Relaxed structures: MoMnIr2

One point defect at a time was put into MoMnIr2: Mo-on-Mn antisite; O interstitial. The perfect cell has 32 atoms. Its lattice was held, and the atoms relaxed.

A neutral Mo-on-Mn antisite in MoMnIr2 (P4/mmm), 32-atom cell, spin-polarized, relaxed in PBEsol:
{"group": "I4/mmm", "cell": {"a": 7.591, "c": 15.077}, "sites": [["Ir", "16n", 0, 0.25, 0.1256], ["Ir", "16n", 0, 0.2526, 0.3736], ["Mn", "2a", 0, 0, 0], ["Mn", "4c", 0, 0.5, 0], ["Mn", "4d", 0, 0.5, 0.25], ["Mn", "4e", 0, 0, 0.2495], ["Mo", "2b", 0, 0, 0.5], ["Mo", "8f", 0.25, 0.25, 0.25], ["Mo", "8h", 0.2473, 0.2473, 0]]}

A neutral O interstitial in MoMnIr2 (P4/mmm), 32-atom cell, spin-polarized, relaxed in PBEsol:
{"group": "Immm", "cell": {"a": 7.591, "b": 7.591, "c": 15.077}, "sites": [["Ir", "4i", 0, 0, 0.1227], ["Ir", "4i", 0, 0, 0.3738], ["Ir", "4j", 0, 0.5, 0.1398], ["Ir", "4j", 0, 0.5, 0.3767], ["Ir", "16o", 0.2492, 0.2505, 0.3742], ["Mn", "4g", 0, 0.2355, 0], ["Mn", "4h", 0, 0.2463, 0.5], ["Mn", "8l", 0, 0.2491, 0.2507], ["Mo", "4e", 0.2476, 0, 0], ["Mo", "4f", 0.2296, 0, 0.5], ["Mo", "8m", 0.2489, 0, 0.2487], ["O", "2d", 0, 0.5, 0]]}
